Relaxed structures: SrMgSe2

Films of SrMgSe2 were cut with (10-10) or (11-20) faces. Each has the bulk's composition, and bare surfaces. Indices refer to the conventional cell of the ordered crystal (R-3m). On the cubic axes of the simpler crystal in which Mg and Sr aren't told apart, (10-10) is of the type {211} and (11-20) is of the type {110}. The in-plane lattice was held at the bulk's, and all atoms relaxed.

SrMgSe2 (R-3m), relaxed in HSE06 (our DFT code):
{"group": "R-3m", "cell": {"a": 4.15, "c": 20.344}, "sites": [["Mg", "3b", 0, 0, 0.5], ["Se", "6c", 0, 0, 0.239], ["Sr", "3a", 0, 0, 0]]}

SrMgSe2 (R-3m), relaxed in r2SCAN+SOC (our DFT code):
{"group": "R-3m", "cell": {"a": 4.154, "c": 20.383}, "sites": [["Mg", "3b", 0, 0, 0.5], ["Se", "6c", 0, 0, 0.2391], ["Sr", "3a", 0, 0, 0]]}

SrMgSe2 (R-3m), relaxed in PBEsol+D3 (SIESTA):
{"group": "R-3m", "cell": {"a": 4.112, "c": 20.164}, "sites": [["Mg", "3b", 0, 0, 0.5], ["Se", "6c", 0, 0, 0.24], ["Sr", "3a", 0, 0, 0]]}

The (10-10) surface of SrMgSe2 (R-3m), 9.5 Å film, relaxed in HSE06 (our DFT code):
32
Lattice="20.3396 0 0 0 4.1516 0 0 0 21.3315" pbc="T T F"
Se 8.247 2.076 5.46
Sr 13.713 2.076 6.334
Se 16.678 2.076 6.707
Sr 6.856 0 6.891
Se 11.789 0 6.854
Mg 9.92 2.076 7.251
Se 1.039 0 7.794
Mg 15.99 0 8.314
Mg 2.387 2.076 8.396
Sr 19.173 2.076 8.361
Se 4.917 2.076 8.455
Se 9.102 0 9.111
Se 14.282 2.076 9.346
Mg 4.359 0 10.097
Sr 12.067 0 10.107
Se 17.785 0 10.204
Se 2.554 2.076 11.127
Sr 8.272 2.076 11.224
Mg 15.98 2.076 11.234
Se 6.057 0 11.986
Se 11.237 2.076 12.22
Se 15.423 0 12.876
Mg 17.953 0 12.935
Sr 1.166 0 12.97
Mg 4.349 2.076 13.018
Se 19.3 2.076 13.538
Mg 10.42 0 14.081
Sr 13.484 2.076 14.44
Se 8.551 2.076 14.478
Se 3.662 0 14.624
Sr 6.626 0 14.997
Se 12.093 0 15.872

The (10-10) surface of SrMgSe2 (R-3m), 9.5 Å film, relaxed in PBEsol (our DFT code):
32
Lattice="20.1498 0 0 0 4.1232 0 0 0 21.3315" pbc="T T F"
Se 8.345 2.062 5.487
Sr 13.786 2.062 6.562
Sr 6.927 0 6.884
Se 11.844 0 7.006
Se 16.721 2.062 6.974
Mg 9.96 2.062 7.335
Se 1.021 0 7.558
Mg 2.415 2.062 8.035
Se 4.917 2.062 8.307
Mg 16.008 0 8.564
Sr 19.168 2.062 8.632
Se 9.087 0 9.126
Se 14.27 2.062 9.548
Mg 4.167 0 9.892
Sr 12.024 0 10.188
Se 17.808 0 10.5
Se 2.342 2.062 10.832
Sr 8.126 2.062 11.144
Mg 15.983 2.062 11.44
Se 5.879 0 11.783
Se 11.063 2.062 12.206
Sr 0.982 0 12.699
Mg 4.142 2.062 12.767
Se 15.233 0 13.024
Mg 17.735 0 13.296
Se 19.129 2.062 13.773
Mg 10.19 0 13.996
Se 8.306 2.062 14.325
Se 3.429 0 14.358
Sr 13.223 2.062 14.448
Sr 6.363 0 14.77
Se 11.804 0 15.845

The (10-10) surface of SrMgSe2 (R-3m), 9.5 Å film, relaxed in r2SCAN (our DFT code):
32
Lattice="20.383 0 0 0 4.1536 0 0 0 21.3315" pbc="T T F"
Se 8.279 2.077 5.465
Sr 13.75 2.077 6.327
Se 16.726 2.077 6.707
Sr 6.873 0 6.89
Se 11.819 0 6.853
Mg 9.95 2.077 7.255
Se 1.049 0 7.813
Mg 16.033 0 8.309
Mg 2.399 2.077 8.405
Se 4.935 2.077 8.448
Sr 19.225 2.077 8.372
Se 9.121 0 9.113
Se 14.317 2.077 9.345
Mg 4.38 0 10.09
Sr 12.098 0 10.109
Se 17.82 0 10.207
Se 2.563 2.077 11.124
Sr 8.285 2.077 11.223
Mg 16.003 2.077 11.242
Se 6.066 0 11.987
Se 11.262 2.077 12.218
Se 15.448 0 12.883
Mg 17.984 0 12.927
Sr 1.158 0 12.959
Mg 4.35 2.077 13.022
Se 19.334 2.077 13.518
Mg 10.433 0 14.077
Sr 13.51 2.077 14.442
Se 8.564 2.077 14.479
Se 3.657 0 14.624
Sr 6.633 0 15.005
Se 12.104 0 15.867

The (10-10) surface of SrMgSe2 (R-3m), 9.5 Å film, relaxed in r2SCAN+SOC (our DFT code):
32
Lattice="20.3849 0 0 0 4.1524 0 0 0 21.3315" pbc="T T F"
Se 8.279 2.076 5.465
Sr 13.751 2.076 6.326
Se 16.727 2.076 6.706
Sr 6.873 0 6.89
Se 11.819 0 6.851
Mg 9.951 2.076 7.254
Se 1.048 0 7.81
Mg 16.035 0 8.308
Mg 2.397 2.076 8.407
Se 4.935 2.076 8.448
Sr 19.226 2.076 8.37
Se 9.122 0 9.113
Se 14.318 2.076 9.344
Mg 4.381 0 10.091
Sr 12.098 0 10.108
Se 17.821 0 10.206
Se 2.564 2.076 11.125
Sr 8.286 2.076 11.223
Mg 16.003 2.076 11.241
Se 6.067 0 11.988
Se 11.263 2.076 12.218
Se 15.45 0 12.883
Mg 17.988 0 12.924
Sr 1.159 0 12.961
Mg 4.35 2.076 13.023
Se 19.337 2.076 13.521
Mg 10.434 0 14.077
Sr 13.512 2.076 14.441
Se 8.566 2.076 14.48
Se 3.658 0 14.626
Sr 6.634 0 15.005
Se 12.106 0 15.867

The (10-10) surface of SrMgSe2 (R-3m), 9.5 Å film, relaxed in PBEsol+D3 (SIESTA):
32
Lattice="20.1632 0 0 0 4.1119 0 0 0 21.3315" pbc="T T F"
Se 8.319 2.056 5.471
Sr 13.805 2.056 6.476
Sr 6.921 0 6.897
Se 16.753 2.056 6.899
Se 11.862 0 6.982
Mg 9.959 2.056 7.329
Se 1.046 0 7.555
Mg 2.466 2.056 8.061
Se 4.979 2.056 8.39
Mg 15.998 0 8.501
Sr 19.189 2.056 8.595
Se 9.081 0 9.142
Se 14.257 2.056 9.476
Mg 4.173 0 9.968
Sr 12.043 0 10.174
Se 17.829 0 10.448
Se 2.334 2.056 10.883
Sr 8.12 2.056 11.158
Mg 15.991 2.056 11.363
Se 5.906 0 11.855
Se 11.082 2.056 12.189
Sr 0.974 0 12.736
Mg 4.165 2.056 12.83
Se 15.184 0 12.941
Mg 17.697 0 13.27
Se 19.117 2.056 13.777
Mg 10.204 0 14.003
Se 8.301 2.056 14.349
Se 3.41 0 14.433
Sr 13.243 2.056 14.435
Sr 6.359 0 14.856
Se 11.844 0 15.861

The (11-20) surface of SrMgSe2 (R-3m), 10.3 Å film, relaxed in HSE06 (our DFT code):
20
Lattice="7.1911 0.0054 0 -2.402 6.7778 0 0 0 21.246" pbc="T T F"
Sr -1.201 3.389 6.341
Se 1.519 1.634 6.392
Se 3.27 5.149 6.392
Mg 3.596 0.003 6.966
Mg 2.395 3.392 8.268
Sr 0 0 8.46
Se 4.669 1.763 8.5
Se 0.121 5.02 8.5
Mg 3.596 0.003 10.623
Se 1.483 1.706 10.623
Sr -1.201 3.389 10.623
Se 3.306 5.077 10.623
Se 4.669 1.763 12.746
Se 0.121 5.02 12.746
Sr 0 0 12.786
Mg 2.395 3.392 12.978
Mg 3.596 0.003 14.28
Se 1.519 1.634 14.854
Sr -1.201 3.389 14.905
Se 3.27 5.149 14.854

The (11-20) surface of SrMgSe2 (R-3m), 10.3 Å film, relaxed in PBEsol (our DFT code):
20
Lattice="7.126 -0.0002 0 -2.3855 6.7314 0 0 0 21.246" pbc="T T F"
Se 1.489 1.635 6.426
Sr -1.193 3.366 6.389
Se 3.251 5.096 6.426
Mg 3.563 0 6.967
Mg 2.37 3.366 8.332
Sr 0 0 8.48
Se 4.629 1.739 8.53
Se 0.111 4.993 8.53
Mg 3.563 0 10.623
Se 1.457 1.714 10.623
Sr -1.193 3.366 10.623
Se 3.283 5.017 10.623
Se 4.629 1.739 12.716
Se 0.111 4.993 12.716
Sr 0 0 12.766
Mg 2.37 3.366 12.914
Mg 3.563 0 14.279
Se 1.489 1.635 14.82
Se 3.251 5.096 14.82
Sr -1.193 3.366 14.857

The (11-20) surface of SrMgSe2 (R-3m), 10.3 Å film, relaxed in r2SCAN (our DFT code):
20
Lattice="7.2051 0.0092 0 -2.4031 6.781 0 0 0 21.246" pbc="T T F"
Sr -1.202 3.39 6.333
Se 1.521 1.635 6.393
Se 3.281 5.155 6.393
Mg 3.603 0.005 6.963
Mg 2.401 3.395 8.275
Sr 0 0 8.459
Se 4.678 1.764 8.501
Se 0.124 5.027 8.501
Mg 3.603 0.005 10.623
Se 1.478 1.709 10.623
Sr -1.202 3.39 10.623
Se 3.324 5.081 10.623
Se 4.678 1.764 12.745
Se 0.124 5.027 12.745
Sr 0 0 12.787
Mg 2.401 3.395 12.971
Mg 3.603 0.005 14.283
Se 1.521 1.635 14.853
Sr -1.202 3.39 14.913
Se 3.281 5.155 14.853

The (11-20) surface of SrMgSe2 (R-3m), 10.3 Å film, relaxed in r2SCAN+SOC (our DFT code):
20
Lattice="7.2055 0.01 0 -2.4024 6.7791 0 0 0 21.246" pbc="T T F"
Sr -1.201 3.39 6.333
Se 1.521 1.635 6.392
Se 3.282 5.154 6.392
Mg 3.603 0.005 6.962
Mg 2.402 3.395 8.275
Sr 0 0 8.459
Se 4.678 1.764 8.501
Se 0.125 5.025 8.501
Mg 3.603 0.005 10.623
Se 1.478 1.709 10.623
Sr -1.201 3.39 10.623
Se 3.325 5.08 10.623
Se 4.678 1.764 12.745
Se 0.125 5.025 12.745
Sr 0 0 12.787
Mg 2.402 3.395 12.971
Mg 3.603 0.005 14.284
Se 1.521 1.635 14.854
Sr -1.201 3.39 14.913
Se 3.282 5.154 14.854

The (11-20) surface of SrMgSe2 (R-3m), 10.3 Å film, relaxed in PBEsol+D3 (SIESTA):
20
Lattice="7.128 0.0074 0 -2.379 6.7129 0 0 0 21.246" pbc="T T F"
Se 1.468 1.638 6.414
Sr -1.189 3.356 6.37
Se 3.282 5.083 6.414
Mg 3.564 0.004 6.943
Mg 2.375 3.36 8.358
Sr 0 0 8.479
Se 4.642 1.74 8.537
Se 0.107 4.98 8.537
Mg 3.564 0.004 10.623
Se 1.439 1.711 10.623
Sr -1.189 3.356 10.623
Se 3.311 5.009 10.623
Se 4.642 1.74 12.709
Se 0.107 4.98 12.709
Sr 0 0 12.767
Mg 2.375 3.36 12.888
Mg 3.564 0.004 14.303
Se 1.468 1.638 14.832
Se 3.282 5.083 14.832
Sr -1.189 3.356 14.876
